Relaxed structures: LaYO3

The amount of Ti in strained LaYO3 was varied, by putting it in place of one Y atom in cells of 30 and 20 atoms. In each cell the atoms and the lattice normal to the strained plane relaxed.

LaYO3 (P3m1), under -1.2% of biaxial strain in the (0001) plane, relaxed in PBE (VASP):
{"group": "P3m1", "cell": {"a": 3.766, "c": 6.128}, "sites": [["La", "1c", "2/3", "1/3", 0.232], ["O", "1a", 0, 0, 0.3692], ["O", "1b", "1/3", "2/3", 0.9987], ["O", "1c", "2/3", "1/3", 0.6629], ["Y", "1a", 0, 0, 0.7371]]}

LaYO3 (P3m1), under -1.2% of biaxial strain in the (0001) plane, relaxed in rSCAN (GPAW):
{"group": "P3m1", "cell": {"a": 3.766, "c": 6.044}, "sites": [["La", "1c", "2/3", "1/3", 0.2317], ["O", "1a", 0, 0, 0.3698], ["O", "1b", "1/3", "2/3", 0.9966], ["O", "1c", "2/3", "1/3", 0.6639], ["Y", "1a", 0, 0, 0.738]]}

Ti substituting for Y in LaYO3 (P3m1), under -1.2% of biaxial strain in the (0001) plane, 16.7% Ti, spin-polarized, relaxed in PBE (VASP):
{"group": "P31m", "cell": {"a": 6.523, "c": 12.254}, "sites": [["La", "3c", 0, 0.3262, 0.6126], ["La", "3c", 0, 0.3363, 0.1154], ["O", "1a", 0, 0, 0.1752], ["O", "1a", 0, 0, 0.6907], ["O", "2b", "1/3", "2/3", 0.194], ["O", "2b", "1/3", "2/3", 0.6835], ["O", "3c", 0, 0.2877, 0.3338], ["O", "3c", 0, 0.3329, 0.8359], ["O", "3c", 0, 0.6044, 0.4904], ["O", "3c", 0, 0.6618, 0.004], ["Ti", "1a", 0, 0, 0.344], ["Y", "1a", 0, 0, 0.871], ["Y", "2b", "1/3", "2/3", 0.3772], ["Y", "2b", "1/3", "2/3", 0.8668]]}

Ti substituting for Y in LaYO3 (P3m1), under -1.2% of biaxial strain in the (0001) plane, 25% Ti, spin-polarized, relaxed in PBE (VASP):
20
Lattice="-3.7663 -0.1653 -6.1977 3.7663 -0.1653 -6.1977 3.7663 -6.5234 -0.1746" pbc="T T T"
O 0 -0.52 -10.158
O 1.9 -3.257 -10.039
O 3.766 -4.957 -8.371
Ti 0 -0.284 -8.228
O -1.683 -1.101 -7.854
O 1.683 -1.101 -7.854
Y 1.791 -3.582 -7.805
O 3.766 -2.478 -6.55
O 0 -2.784 -6.408
O 1.824 -5.226 -6.081
O 5.709 -5.226 -6.081
La -1.805 -1.132 -5.26
La 1.805 -1.132 -5.26
La 3.766 -4.364 -4.793
La 0 -4.425 -4.708
O 0 -0.265 -3.998
O 1.866 -3.092 -3.842
O 3.766 -4.598 -2.329
Y 0 -0.213 -1.869
Y 1.976 -3.416 -1.607

Ti substituting for Y in LaYO3 (P3m1), under -1.2% of biaxial strain in the (0001) plane, 25% Ti, spin-polarized, relaxed in rSCAN (GPAW):
20
Lattice="-3.7663 -0.1338 -6.0882 3.7663 -0.1338 -6.0882 3.7663 -6.5225 -0.1379" pbc="T T T"
O 0 -0.48 -9.968
O 1.894 -3.242 -9.871
O 3.766 -4.89 -8.181
Ti 0 -0.222 -8.024
Y 1.79 -3.512 -7.67
O -1.694 -1.059 -7.726
O 1.694 -1.059 -7.726
O 3.766 -2.439 -6.407
O 0 -2.735 -6.273
O 1.783 -5.24 -6.013
O 5.75 -5.24 -6.013
La -1.803 -1.127 -5.122
La 1.803 -1.127 -5.122
La 3.766 -4.371 -4.729
La 0 -4.431 -4.611
O 0 -0.233 -3.877
O 1.872 -3.108 -3.782
O 3.766 -4.535 -2.287
Y 0 -0.121 -1.748
Y 1.977 -3.378 -1.582
